Relaxed structures: CaTa2O6

In CaTa2O6, every Ta atom was replaced by V, Nb or Sb. Each began in the structure of CaTa2O6, and the atoms and the lattice relaxed within its symmetry.

CaTa2O6 (Fm-3m), unstable to distortion according to a learned potential, relaxed in PBE (GPAW):
{"group": "Fm-3m", "cell": {"a": 7.935}, "sites": [["Ca", "4b", 0, 0, 0.5], ["O", "24d", 0, 0.25, 0.25], ["Ta", "8c", 0.25, 0.25, 0.25]]}

CaTa2O6 (Fm-3m), unstable to distortion according to a learned potential, relaxed in PBE+U (VASP):
{"group": "Fm-3m", "cell": {"a": 7.93}, "sites": [["Ca", "4b", 0, 0, 0.5], ["O", "24d", 0, 0.25, 0.25], ["Ta", "8c", 0.25, 0.25, 0.25]]}

CaTa2O6 (Fm-3m), unstable to distortion according to a learned potential, relaxed in r2SCAN (VASP):
{"group": "Fm-3m", "cell": {"a": 7.875}, "sites": [["Ca", "4b", 0, 0, 0.5], ["O", "24d", 0, 0.25, 0.25], ["Ta", "8c", 0.25, 0.25, 0.25]]}

CaV2O6 (Fm-3m), unstable to distortion according to a learned potential, relaxed in PBE (GPAW):
{"group": "Fm-3m", "cell": {"a": 7.492}, "sites": [["Ca", "4b", 0, 0, 0.5], ["O", "24d", 0, 0.25, 0.25], ["V", "8c", 0.25, 0.25, 0.25]]}

CaV2O6 (Fm-3m), unstable to distortion according to a learned potential, relaxed in PBE+U (VASP):
{"group": "Fm-3m", "cell": {"a": 7.5}, "sites": [["Ca", "4b", 0, 0, 0.5], ["O", "24d", 0, 0.25, 0.25], ["V", "8c", 0.25, 0.25, 0.25]]}

CaNb2O6 (Fm-3m), unstable to distortion according to a learned potential, relaxed in PBE+U (VASP):
{"group": "Fm-3m", "cell": {"a": 7.915}, "sites": [["Ca", "4b", 0, 0, 0.5], ["Nb", "8c", 0.25, 0.25, 0.25], ["O", "24d", 0, 0.25, 0.25]]}

CaNb2O6 (Fm-3m), unstable to distortion according to a learned potential, relaxed in r2SCAN (VASP):
{"group": "Fm-3m", "cell": {"a": 7.943}, "sites": [["Ca", "4b", 0, 0, 0.5], ["Nb", "8c", 0.25, 0.25, 0.25], ["O", "24d", 0, 0.25, 0.25]]}

CaSb2O6 (Fm-3m), unstable to distortion according to a learned potential, relaxed in PBE (GPAW):
{"group": "Fm-3m", "cell": {"a": 7.851}, "sites": [["Ca", "4b", 0, 0, 0.5], ["O", "24d", 0, 0.25, 0.25], ["Sb", "8c", 0.25, 0.25, 0.25]]}

CaSb2O6 (Fm-3m), unstable to distortion according to a learned potential, relaxed in PBE+U (VASP):
{"group": "Fm-3m", "cell": {"a": 7.877}, "sites": [["Ca", "4b", 0, 0, 0.5], ["O", "24d", 0, 0.25, 0.25], ["Sb", "8c", 0.25, 0.25, 0.25]]}

CaV2O6 (Fm-3m), held on the lattice of CaTa2O6, spin-polarized, relaxed in PBE (GPAW):
{"group": "Fm-3m", "cell": {"a": 7.935}, "sites": [["Ca", "4b", 0, 0, 0.5], ["O", "24d", 0, 0.25, 0.25], ["V", "8c", 0.25, 0.25, 0.25]]}

CaV2O6 (Fm-3m), held on the lattice of CaTa2O6, spin-polarized, relaxed in PBE+U (VASP):
{"group": "Fm-3m", "cell": {"a": 7.93}, "sites": [["Ca", "4b", 0, 0, 0.5], ["O", "24d", 0, 0.25, 0.25], ["V", "8c", 0.25, 0.25, 0.25]]}
